Computed properties of CaCo5 (P6/mmm)

The starting structure is a calculated one from the Alexandria database (agm002141213).

We optimised the atoms and lattice with plane-wave PBEsol in VASP, keeping the symmetry. We then ran r2SCAN (VASP) and MGGAC (VASP) on the result. For comparison we relaxed it with the machine-learned potential SevenNet-l3i5.

Computing times, on virtual CPUs of a shared Intel Xeon server
Method | k-points | One run
PBEsol (VASP) | 10×10×10 | not given
r2SCAN (VASP) | 10×10×10 | not given
MGGAC (VASP) | 10×10×10 | not given
SevenNet-l3i5 | n/a | under 1 s on 1 CPU
PBEsol+DMFT (w2dynamics) | 8×8×8 | 9 min on 8 CPUs
One run is the wall time to compute the 6-atom cell from scratch, at fixed geometry with those k-points, plus any analysis of its bands, orbitals and charges, which differs between methods. DMFT's k-points and times are for primitive cells, which can have fewer atoms, and one run covers its bands and all the iterations of its loop.

MGGAC is a meta-GGA whose exchange comes from a model hole and depends on the kinetic energy density alone. The density of states is a broadened average over interpolated bands, and can be 20% or more from the value at the Fermi level itself. The spins were started parallel, and another order may lie lower. The k-mesh alone can make changes of about 3% in the density of states, so its trend here is hardly resolved.

data_CaCo5
_symmetry_space_group_name_H-M 'P6/mmm'
_symmetry_Int_Tables_number 191
_cell_length_a 4.863
_cell_length_b 4.863
_cell_length_c 3.887
_cell_angle_alpha 90
_cell_angle_beta 90
_cell_angle_gamma 120
loop_
_atom_site_label
_atom_site_fract_x
_atom_site_fract_y
_atom_site_fract_z
Ca1 0 0 0
Co1 0.3333 0.6667 0
Co2 0 0.5 0.5

Property | PBEsol | SevenNet-l3i5 | r2SCAN | MGGAC
Formation energy (eV/atom) | 0.123 | 0.022 | n/a | n/a
Spin moment per atom (μB) | 1.29 | n/a | 1.41 | 1.44
Volume per atom (Å³) | 13.27 | 14.00 | n/a | n/a
Bulk modulus (GPa) | 146 | 120 | n/a | n/a
Density of states at E_F (states/eV per atom) | 1.51 | n/a | 1.01 | 0.80
Shear modulus (GPa) | 56 | 38 | n/a | n/a

It has no band gap in PBEsol, and the states at the Fermi level are mainly Co d. Dynamical mean-field theory (PBEsol+DMFT in w2dynamics; U = 7.3 eV and J = 0.88 eV on Co d) describes the paramagnet at 600 K. Such results depend on U and J. The paramagnet is a Fermi liquid. It has a mass enhancement of 2.6 and unscreened d moments of up to 0.9 μB.

At 0 K, PBEsol finds no imaginary vibration at the zone centre, though SevenNet-l3i5 finds it unstable, with imaginary vibration in a supercell of 48 atoms (down to 75i cm⁻¹). In PBEsol it is unstable against its elements.